Relaxed structures: Ti2HfCN2

Biaxial strain was applied to Ti2HfCN2 in the (100) plane. Positive strain is tensile. Indices refer to the conventional cell of the ordered crystal (Immm). The atoms and the rest of the lattice relaxed, so that the only stress is the imposed one.

Ti2HfCN2 (Immm), -0.8% biaxial strain in the (100) plane, relaxed in PBEsol (VASP):
{"group": "Immm", "cell": {"a": 3.08, "b": 4.355, "c": 9.097}, "sites": [["C", "2d", 0, 0.5, 0], ["Hf", "2a", 0, 0, 0], ["N", "4j", 0, 0.5, 0.3292], ["Ti", "4i", 0, 0, 0.336]]}

Ti2HfCN2 (Immm), -1.6% biaxial strain in the (100) plane, relaxed in PBEsol (VASP):
{"group": "Immm", "cell": {"a": 3.095, "b": 4.32, "c": 9.023}, "sites": [["C", "2d", 0, 0.5, 0], ["Hf", "2a", 0, 0, 0], ["N", "4j", 0, 0.5, 0.3292], ["Ti", "4i", 0, 0, 0.336]]}

Ti2HfCN2 (Immm), -2.4% biaxial strain in the (100) plane, relaxed in PBEsol (VASP):
{"group": "Immm", "cell": {"a": 3.109, "b": 4.285, "c": 8.95}, "sites": [["C", "2d", 0, 0.5, 0], ["Hf", "2a", 0, 0, 0], ["N", "4j", 0, 0.5, 0.3292], ["Ti", "4i", 0, 0, 0.336]]}

Ti2HfCN2 (Immm), -2.4% biaxial strain in the (100) plane, other dimensions held, relaxed in PBEsol (VASP):
{"group": "Immm", "cell": {"a": 3.066, "b": 4.285, "c": 8.95}, "sites": [["C", "2d", 0, 0.5, 0], ["Hf", "2a", 0, 0, 0], ["N", "4j", 0, 0.5, 0.3287], ["Ti", "4i", 0, 0, 0.3358]]}
